Relaxed structures: HfTiNi4

One point defect at a time was put into HfTiNi4: Hf-on-Ti antisite; Ni vacancy; Ti-on-Ni antisite. The perfect cell has 24 atoms. Its lattice was held, and the atoms relaxed.

HfTiNi4 (F-43m), relaxed in LDA (our DFT code):
{"group": "F-43m", "cell": {"a": 6.657}, "sites": [["Hf", "4a", 0, 0, 0], ["Ni", "16e", 0.1246, 0.1246, 0.3754], ["Ti", "4d", 0.25, 0.25, 0.75]]}

HfTiNi4 (F-43m), relaxed in r2SCAN+SOC (our DFT code):
{"group": "F-43m", "cell": {"a": 6.756}, "sites": [["Hf", "4a", 0, 0, 0], ["Ni", "16e", 0.1245, 0.1245, 0.3755], ["Ti", "4d", 0.25, 0.25, 0.75]]}

A neutral Hf-on-Ti antisite in HfTiNi4 (F-43m), 24-atom cell, relaxed in r2SCAN (our DFT code):
{"group": "P-43m", "cell": {"a": 6.758}, "sites": [["Hf", "1a", 0, 0, 0], ["Hf", "4e", 0.2557, 0.2557, 0.2557], ["Ni", "4e", 0.3743, 0.3743, 0.6257], ["Ni", "12i", 0.1258, 0.1258, 0.6242], ["Ti", "3c", 0, 0.5, 0.5]]}

A neutral Hf-on-Ti antisite in HfTiNi4 (F-43m), 24-atom cell, relaxed in PBEsol (VASP):
{"group": "P-43m", "cell": {"a": 6.721}, "sites": [["Hf", "1a", 0, 0, 0], ["Hf", "4e", 0.2557, 0.2557, 0.2557], ["Ni", "4e", 0.3743, 0.3743, 0.6257], ["Ni", "12i", 0.1257, 0.1257, 0.6243], ["Ti", "3c", 0, 0.5, 0.5]]}

A neutral Hf-on-Ti antisite in HfTiNi4 (F-43m), 24-atom cell, relaxed in LDA (our DFT code):
{"group": "P-43m", "cell": {"a": 6.657}, "sites": [["Hf", "1a", 0, 0, 0], ["Hf", "4e", 0.2557, 0.2557, 0.2557], ["Ni", "4e", 0.3743, 0.3743, 0.6257], ["Ni", "12i", 0.1257, 0.1257, 0.6242], ["Ti", "3c", 0, 0.5, 0.5]]}

A neutral Hf-on-Ti antisite in HfTiNi4 (F-43m), 24-atom cell, relaxed in r2SCAN+SOC (our DFT code):
{"group": "P-43m", "cell": {"a": 6.756}, "sites": [["Hf", "1a", 0, 0, 0], ["Hf", "4e", 0.2557, 0.2557, 0.2557], ["Ni", "4e", 0.3743, 0.3743, 0.6257], ["Ni", "12i", 0.1257, 0.1257, 0.6242], ["Ti", "3c", 0, 0.5, 0.5]]}

A neutral Ni vacancy in HfTiNi4 (F-43m), 24-atom cell, relaxed in r2SCAN (our DFT code):
{"group": "R3m", "cell": {"a": 9.557, "c": 11.705}, "sites": [["Hf", "3a", 0, 0, 0.0157], ["Hf", "9b", 0.171, 0.342, 0.3287], ["Ni", "9b", 0, 0.5, 0.625], ["Ni", "9b", 0.0829, 0.1659, 0.7873], ["Ni", "9b", 0.1636, 0.0818, 0.4618], ["Ni", "18c", 0.0816, 0.4141, 0.7922], ["Ti", "3a", 0, 0, 0.2646], ["Ti", "9b", 0.1762, 0.3523, 0.5779]]}

A neutral Ni vacancy in HfTiNi4 (F-43m), 24-atom cell, relaxed in PBEsol (VASP):
{"group": "R3m", "cell": {"a": 9.506, "c": 11.642}, "sites": [["Hf", "3a", 0, 0, 0.0144], ["Hf", "9b", 0.1706, 0.3413, 0.3292], ["Ni", "9b", 0.0828, 0.1657, 0.7875], ["Ni", "9b", 0.1638, 0.0819, 0.4631], ["Ni", "9b", 0.1677, 0.3355, 0.9579], ["Ni", "18c", 0.0817, 0.4144, 0.7913], ["Ti", "3a", 0, 0, 0.2645], ["Ti", "9b", 0.1757, 0.3514, 0.5786]]}

A neutral Ni vacancy in HfTiNi4 (F-43m), 24-atom cell, relaxed in LDA (our DFT code):
{"group": "R3m", "cell": {"a": 9.415, "c": 11.531}, "sites": [["Hf", "3a", 0, 0, 0.0148], ["Hf", "9b", 0.1713, 0.3426, 0.3289], ["Ni", "9b", 0.0828, 0.1657, 0.7886], ["Ni", "9b", 0.1638, 0.0819, 0.4633], ["Ni", "9b", 0.1686, 0.3371, 0.9578], ["Ni", "18c", 0.0816, 0.4142, 0.7907], ["Ti", "3a", 0, 0, 0.2656], ["Ti", "9b", 0.176, 0.352, 0.5783]]}

A neutral Ni vacancy in HfTiNi4 (F-43m), 24-atom cell, relaxed in r2SCAN+SOC (our DFT code):
{"group": "R3m", "cell": {"a": 9.554, "c": 11.702}, "sites": [["Hf", "3a", 0, 0, 0.0153], ["Hf", "9b", 0.1708, 0.3415, 0.3288], ["Ni", "9b", 0.0004, 0.5002, 0.625], ["Ni", "9b", 0.0829, 0.1659, 0.787], ["Ni", "9b", 0.1636, 0.0818, 0.4619], ["Ni", "18c", 0.0817, 0.4142, 0.7923], ["Ti", "3a", 0, 0, 0.2642], ["Ti", "9b", 0.1759, 0.3519, 0.5782]]}

A neutral Ti-on-Ni antisite in HfTiNi4 (F-43m), 24-atom cell, relaxed in r2SCAN (our DFT code):
{"group": "R3m", "cell": {"a": 9.557, "c": 11.705}, "sites": [["Hf", "3a", 0, 0, 0.9954], ["Hf", "9b", 0.0176, 0.5088, 0.0024], ["Ni", "9b", 0.0002, 0.5001, 0.6243], ["Ni", "9b", 0.0853, 0.1705, 0.7891], ["Ni", "9b", 0.1698, 0.0849, 0.4623], ["Ni", "18c", 0.0854, 0.4181, 0.7914], ["Ti", "3a", 0, 0, 0.2381], ["Ti", "3a", 0, 0, 0.6251], ["Ti", "9b", 0.1724, 0.3448, 0.5861]]}

A neutral Ti-on-Ni antisite in HfTiNi4 (F-43m), 24-atom cell, relaxed in PBEsol (VASP):
{"group": "R3m", "cell": {"a": 9.506, "c": 11.642}, "sites": [["Hf", "3a", 0, 0, 0.9957], ["Hf", "9b", 0.0168, 0.5084, 0.0024], ["Ni", "9b", 0.0013, 0.5006, 0.6245], ["Ni", "9b", 0.085, 0.1699, 0.7893], ["Ni", "9b", 0.1693, 0.0847, 0.4608], ["Ni", "18c", 0.0851, 0.4179, 0.7917], ["Ti", "3a", 0, 0, 0.2392], ["Ti", "3a", 0, 0, 0.6244], ["Ti", "9b", 0.1721, 0.3443, 0.5864]]}

A neutral Ti-on-Ni antisite in HfTiNi4 (F-43m), 24-atom cell, relaxed in LDA (our DFT code):
{"group": "R3m", "cell": {"a": 9.415, "c": 11.531}, "sites": [["Hf", "3a", 0, 0, 0.9957], ["Hf", "9b", 0.0167, 0.5083, 0.0025], ["Ni", "9b", 0.0019, 0.5009, 0.6245], ["Ni", "9b", 0.085, 0.1699, 0.789], ["Ni", "9b", 0.1693, 0.0846, 0.4606], ["Ni", "18c", 0.0851, 0.4179, 0.792], ["Ti", "3a", 0, 0, 0.2394], ["Ti", "3a", 0, 0, 0.6241], ["Ti", "9b", 0.1724, 0.3449, 0.5864]]}

A neutral Ti-on-Ni antisite in HfTiNi4 (F-43m), 24-atom cell, relaxed in r2SCAN+SOC (our DFT code):
{"group": "R3m", "cell": {"a": 9.554, "c": 11.702}, "sites": [["Hf", "3a", 0, 0, 0.9955], ["Hf", "9b", 0.0176, 0.5088, 0.0024], ["Ni", "9b", 0.0001, 0.5, 0.6244], ["Ni", "9b", 0.0852, 0.1705, 0.7892], ["Ni", "9b", 0.1698, 0.0849, 0.4624], ["Ni", "18c", 0.0853, 0.4181, 0.7914], ["Ti", "3a", 0, 0, 0.2382], ["Ti", "3a", 0, 0, 0.6251], ["Ti", "9b", 0.1724, 0.3449, 0.586]]}
